Relaxed structures: Zn3S2Te

In Zn3S2Te, one Te atom in 6 was replaced by As, Se or Sb. All runs used one cell of 36 atoms, in which the atoms and the lattice relaxed.

As substituting for Te in Zn3S2Te (P63mc), 1 in 6, spin-polarized, relaxed in r2SCAN:
{"group": "P31m", "cell": {"a": 6.83, "c": 19.608}, "sites": [["As", "1a", 0, 0, 0.6221], ["S", "3c", 0, 0.3336, 0.9513], ["S", "3c", 0, 0.3339, 0.2985], ["S", "3c", 0, 0.6674, 0.7959], ["S", "3c", 0, 0.6683, 0.4542], ["Te", "1a", 0, 0, 0.1223], ["Te", "2b", "1/3", "2/3", 0.1223], ["Te", "2b", "1/3", "2/3", 0.6239], ["Zn", "1a", 0, 0, 0.4987], ["Zn", "1a", 0, 0, 0.9866], ["Zn", "2b", "1/3", "2/3", 0.489], ["Zn", "2b", "1/3", "2/3", 0.9868], ["Zn", "3c", 0, 0.3332, 0.8311], ["Zn", "3c", 0, 0.3333, 0.1815], ["Zn", "3c", 0, 0.6679, 0.3359], ["Zn", "3c", 0, 0.6925, 0.677]]}

As substituting for Te in Zn3S2Te (P63mc), 1 in 6, spin-polarized, relaxed in PBEsol:
{"group": "P31m", "cell": {"a": 6.779, "c": 19.494}, "sites": [["As", "1a", 0, 0, 0.6217], ["S", "3c", 0, 0.3336, 0.9513], ["S", "3c", 0, 0.3338, 0.2987], ["S", "3c", 0, 0.6672, 0.7959], ["S", "3c", 0, 0.6684, 0.4543], ["Te", "1a", 0, 0, 0.1219], ["Te", "2b", "1/3", "2/3", 0.122], ["Te", "2b", "1/3", "2/3", 0.6237], ["Zn", "1a", 0, 0, 0.4981], ["Zn", "1a", 0, 0, 0.9866], ["Zn", "2b", "1/3", "2/3", 0.4891], ["Zn", "2b", "1/3", "2/3", 0.9868], ["Zn", "3c", 0, 0.3331, 0.8311], ["Zn", "3c", 0, 0.3333, 0.1817], ["Zn", "3c", 0, 0.6677, 0.3359], ["Zn", "3c", 0, 0.6923, 0.6773]]}

Se substituting for Te in Zn3S2Te (P63mc), 1 in 6, relaxed in r2SCAN:
{"group": "P31m", "cell": {"a": 6.868, "c": 19.477}, "sites": [["S", "3c", 0, 0.334, 0.9514], ["S", "3c", 0, 0.3343, 0.2992], ["S", "3c", 0, 0.6691, 0.4551], ["S", "3c", 0, 0.6693, 0.7954], ["Se", "1a", 0, 0, 0.6233], ["Te", "1a", 0, 0, 0.123], ["Te", "2b", "1/3", "2/3", 0.1232], ["Te", "2b", "1/3", "2/3", 0.624], ["Zn", "1a", 0, 0, 0.4947], ["Zn", "1a", 0, 0, 0.9874], ["Zn", "2b", "1/3", "2/3", 0.4896], ["Zn", "2b", "1/3", "2/3", 0.9878], ["Zn", "3c", 0, 0.3334, 0.1804], ["Zn", "3c", 0, 0.3343, 0.8313], ["Zn", "3c", 0, 0.6684, 0.335], ["Zn", "3c", 0, 0.6838, 0.6762]]}

Se substituting for Te in Zn3S2Te (P63mc), 1 in 6, relaxed in PBEsol:
{"group": "P31m", "cell": {"a": 6.818, "c": 19.362}, "sites": [["S", "3c", 0, 0.334, 0.9515], ["S", "3c", 0, 0.3343, 0.2993], ["S", "3c", 0, 0.669, 0.4552], ["S", "3c", 0, 0.6692, 0.7955], ["Se", "1a", 0, 0, 0.623], ["Te", "1a", 0, 0, 0.1227], ["Te", "2b", "1/3", "2/3", 0.1229], ["Te", "2b", "1/3", "2/3", 0.6239], ["Zn", "1a", 0, 0, 0.4945], ["Zn", "1a", 0, 0, 0.9872], ["Zn", "2b", "1/3", "2/3", 0.4895], ["Zn", "2b", "1/3", "2/3", 0.9876], ["Zn", "3c", 0, 0.3334, 0.1807], ["Zn", "3c", 0, 0.3344, 0.8313], ["Zn", "3c", 0, 0.6683, 0.335], ["Zn", "3c", 0, 0.6839, 0.6765]]}

Sb substituting for Te in Zn3S2Te (P63mc), 1 in 6, relaxed in r2SCAN:
{"group": "P31m", "cell": {"a": 6.861, "c": 19.716}, "sites": [["S", "3c", 0, 0.3328, 0.2969], ["S", "3c", 0, 0.3331, 0.9531], ["S", "3c", 0, 0.6652, 0.7989], ["S", "3c", 0, 0.6654, 0.4511], ["Sb", "1a", 0, 0, 0.6206], ["Te", "1a", 0, 0, 0.1228], ["Te", "2b", "1/3", "2/3", 0.1228], ["Te", "2b", "1/3", "2/3", 0.6229], ["Zn", "1a", 0, 0, 0.4898], ["Zn", "1a", 0, 0, 0.9892], ["Zn", "2b", "1/3", "2/3", 0.4863], ["Zn", "2b", "1/3", "2/3", 0.989], ["Zn", "3c", 0, 0.3323, 0.8345], ["Zn", "3c", 0, 0.3333, 0.1798], ["Zn", "3c", 0, 0.6661, 0.3326], ["Zn", "3c", 0, 0.6755, 0.6817]]}

Sb substituting for Te in Zn3S2Te (P63mc), 1 in 6, relaxed in PBEsol:
{"group": "P31m", "cell": {"a": 6.808, "c": 19.606}, "sites": [["S", "3c", 0, 0.3327, 0.297], ["S", "3c", 0, 0.3331, 0.9531], ["S", "3c", 0, 0.6652, 0.799], ["S", "3c", 0, 0.6655, 0.4512], ["Sb", "1a", 0, 0, 0.6201], ["Te", "1a", 0, 0, 0.1225], ["Te", "2b", "1/3", "2/3", 0.1225], ["Te", "2b", "1/3", "2/3", 0.6226], ["Zn", "1a", 0, 0, 0.4893], ["Zn", "1a", 0, 0, 0.989], ["Zn", "2b", "1/3", "2/3", 0.4866], ["Zn", "2b", "1/3", "2/3", 0.9888], ["Zn", "3c", 0, 0.3322, 0.8344], ["Zn", "3c", 0, 0.3332, 0.1801], ["Zn", "3c", 0, 0.6659, 0.3327], ["Zn", "3c", 0, 0.6755, 0.6819]]}
